Relaxed structures: K3TaO8

In K3TaO8, one Ta atom in 4 was replaced by Ti, Nb or Hf. All runs used one cell of 48 atoms, in which the atoms and the lattice relaxed.

K3TaO8 (I-42m), relaxed in r2SCAN+D3(BJ):
{"group": "I-42m", "cell": {"a": 6.777, "c": 7.679}, "sites": [["K", "2b", 0, 0, 0.5], ["K", "4d", 0, 0.5, 0.25], ["O", "8i", 0.1405, 0.1405, 0.1923], ["O", "8i", 0.2136, 0.2136, 0.0205], ["Ta", "2a", 0, 0, 0]]}

Ti substituting for Ta in K3TaO8 (I-42m), 1 in 4, spin-polarized, relaxed in r2SCAN:
{"group": "I-4m2", "cell": {"a": 9.626, "c": 15.484}, "sites": [["K", "4e", 0, 0, 0.2471], ["K", "4f", 0, 0.5, 0.5], ["K", "16j", 0.2493, 0.2501, 0.1247], ["O", "8i", 0, 0.14, 0.4045], ["O", "8i", 0, 0.1405, 0.9088], ["O", "8i", 0, 0.2106, 0.9906], ["O", "8i", 0, 0.2129, 0.4897], ["O", "8i", 0, 0.2871, 0.2397], ["O", "8i", 0, 0.2872, 0.7402], ["O", "8i", 0, 0.3595, 0.6548], ["O", "8i", 0, 0.3602, 0.1545], ["Ta", "2b", 0, 0, 0.5], ["Ta", "2c", 0, 0.5, 0.25], ["Ta", "2d", 0, 0.5, 0.75], ["Ti", "2a", 0, 0, 0]]}

Ti substituting for Ta in K3TaO8 (I-42m), 1 in 4, spin-polarized, relaxed in PBEsol:
{"group": "I-4m2", "cell": {"a": 9.592, "c": 15.533}, "sites": [["K", "4e", 0, 0, 0.2466], ["K", "4f", 0, 0.5, 0.5], ["K", "16j", 0.2493, 0.2501, 0.1247], ["O", "8i", 0, 0.1409, 0.4048], ["O", "8i", 0, 0.1412, 0.9093], ["O", "8i", 0, 0.211, 0.9907], ["O", "8i", 0, 0.2134, 0.4895], ["O", "8i", 0, 0.2866, 0.2394], ["O", "8i", 0, 0.2866, 0.7399], ["O", "8i", 0, 0.3586, 0.655], ["O", "8i", 0, 0.3594, 0.1548], ["Ta", "2b", 0, 0, 0.5], ["Ta", "2c", 0, 0.5, 0.25], ["Ta", "2d", 0, 0.5, 0.75], ["Ti", "2a", 0, 0, 0]]}

Ti substituting for Ta in K3TaO8 (I-42m), 1 in 4, spin-polarized, relaxed in r2SCAN+D3(BJ):
{"group": "I-4m2", "cell": {"a": 9.578, "c": 15.308}, "sites": [["K", "4e", 0, 0, 0.2471], ["K", "4f", 0, 0.5, 0.5001], ["K", "16j", 0.2493, 0.2501, 0.1247], ["O", "8i", 0, 0.1405, 0.4035], ["O", "8i", 0, 0.141, 0.9079], ["O", "8i", 0, 0.2115, 0.9906], ["O", "8i", 0, 0.2137, 0.4896], ["O", "8i", 0, 0.2862, 0.2396], ["O", "8i", 0, 0.2863, 0.7402], ["O", "8i", 0, 0.3589, 0.6538], ["O", "8i", 0, 0.3597, 0.1535], ["Ta", "2b", 0, 0, 0.5], ["Ta", "2c", 0, 0.5, 0.25], ["Ta", "2d", 0, 0.5, 0.75], ["Ti", "2a", 0, 0, 0]]}

Nb substituting for Ta in K3TaO8 (I-42m), 1 in 4, relaxed in r2SCAN:
{"group": "I-4m2", "cell": {"a": 9.634, "c": 15.527}, "sites": [["K", "4e", 0, 0, 0.2498], ["K", "4f", 0, 0.5, 0.5], ["K", "16j", 0.2499, 0.25, 0.375], ["Nb", "2a", 0, 0, 0], ["O", "8i", 0, 0.1399, 0.4048], ["O", "8i", 0, 0.1403, 0.9047], ["O", "8i", 0, 0.2127, 0.4898], ["O", "8i", 0, 0.2128, 0.9891], ["O", "8i", 0, 0.2873, 0.7398], ["O", "8i", 0, 0.2873, 0.2398], ["O", "8i", 0, 0.36, 0.6548], ["O", "8i", 0, 0.3601, 0.1547], ["Ta", "2b", 0, 0, 0.5], ["Ta", "2c", 0, 0.5, 0.25], ["Ta", "2d", 0, 0.5, 0.75]]}

Nb substituting for Ta in K3TaO8 (I-42m), 1 in 4, relaxed in PBEsol:
{"group": "I-4m2", "cell": {"a": 9.601, "c": 15.576}, "sites": [["K", "4e", 0, 0, 0.2496], ["K", "4f", 0, 0.5, 0.5], ["K", "16j", 0.2499, 0.2501, 0.125], ["Nb", "2a", 0, 0, 0], ["O", "8i", 0, 0.1407, 0.405], ["O", "8i", 0, 0.1409, 0.9051], ["O", "8i", 0, 0.2129, 0.9889], ["O", "8i", 0, 0.2132, 0.4895], ["O", "8i", 0, 0.2868, 0.7395], ["O", "8i", 0, 0.2868, 0.2395], ["O", "8i", 0, 0.3592, 0.6551], ["O", "8i", 0, 0.3593, 0.155], ["Ta", "2b", 0, 0, 0.5], ["Ta", "2c", 0, 0.5, 0.25], ["Ta", "2d", 0, 0.5, 0.75]]}

Nb substituting for Ta in K3TaO8 (I-42m), 1 in 4, relaxed in r2SCAN+D3(BJ):
{"group": "I-4m2", "cell": {"a": 9.585, "c": 15.351}, "sites": [["K", "4e", 0, 0, 0.2497], ["K", "4f", 0, 0.5, 0], ["K", "16j", 0.2499, 0.25, 0.375], ["Nb", "2a", 0, 0, 0], ["O", "8i", 0, 0.1405, 0.4038], ["O", "8i", 0, 0.1408, 0.9037], ["O", "8i", 0, 0.2136, 0.4897], ["O", "8i", 0, 0.2137, 0.989], ["O", "8i", 0, 0.2864, 0.7398], ["O", "8i", 0, 0.2864, 0.2397], ["O", "8i", 0, 0.3595, 0.6538], ["O", "8i", 0, 0.3595, 0.1538], ["Ta", "2b", 0, 0, 0.5], ["Ta", "2c", 0, 0.5, 0.25], ["Ta", "2d", 0, 0.5, 0.75]]}

Hf substituting for Ta in K3TaO8 (I-42m), 1 in 4, spin-polarized, relaxed in r2SCAN:
{"group": "I-4m2", "cell": {"a": 9.661, "c": 15.59}, "sites": [["Hf", "2a", 0, 0, 0], ["K", "4e", 0, 0, 0.2495], ["K", "4f", 0, 0.5, 0.5004], ["K", "16j", 0.2482, 0.2488, 0.627], ["O", "8i", 0, 0.1393, 0.405], ["O", "8i", 0, 0.1451, 0.9011], ["O", "8i", 0, 0.2121, 0.4896], ["O", "8i", 0, 0.2193, 0.9825], ["O", "8i", 0, 0.2877, 0.7395], ["O", "8i", 0, 0.2879, 0.24], ["O", "8i", 0, 0.36, 0.1552], ["O", "8i", 0, 0.3608, 0.655], ["Ta", "2b", 0, 0, 0.5], ["Ta", "2c", 0, 0.5, 0.25], ["Ta", "2d", 0, 0.5, 0.75]]}

Hf substituting for Ta in K3TaO8 (I-42m), 1 in 4, spin-polarized, relaxed in PBEsol:
{"group": "I-4m2", "cell": {"a": 9.627, "c": 15.639}, "sites": [["Hf", "2a", 0, 0, 0], ["K", "4e", 0, 0, 0.2485], ["K", "4f", 0, 0.5, 0.5006], ["K", "16j", 0.2483, 0.2489, 0.6268], ["O", "8i", 0, 0.1403, 0.4054], ["O", "8i", 0, 0.1462, 0.9019], ["O", "8i", 0, 0.2126, 0.4894], ["O", "8i", 0, 0.2201, 0.9829], ["O", "8i", 0, 0.2872, 0.7394], ["O", "8i", 0, 0.2874, 0.2398], ["O", "8i", 0, 0.3592, 0.1555], ["O", "8i", 0, 0.3598, 0.6554], ["Ta", "2b", 0, 0, 0.5], ["Ta", "2c", 0, 0.5, 0.25], ["Ta", "2d", 0, 0.5, 0.75]]}

Hf substituting for Ta in K3TaO8 (I-42m), 1 in 4, spin-polarized, relaxed in r2SCAN+D3(BJ):
{"group": "I-4m2", "cell": {"a": 9.612, "c": 15.415}, "sites": [["Hf", "2a", 0, 0, 0], ["K", "4e", 0, 0, 0.2498], ["K", "4f", 0, 0.5, 0.5002], ["K", "16j", 0.2482, 0.2487, 0.6271], ["O", "8i", 0, 0.1399, 0.404], ["O", "8i", 0, 0.1455, 0.8999], ["O", "8i", 0, 0.213, 0.4896], ["O", "8i", 0, 0.22, 0.9821], ["O", "8i", 0, 0.2868, 0.7394], ["O", "8i", 0, 0.287, 0.2399], ["O", "8i", 0, 0.3595, 0.1542], ["O", "8i", 0, 0.3603, 0.654], ["Ta", "2b", 0, 0, 0.5], ["Ta", "2c", 0, 0.5, 0.25], ["Ta", "2d", 0, 0.5, 0.75]]}
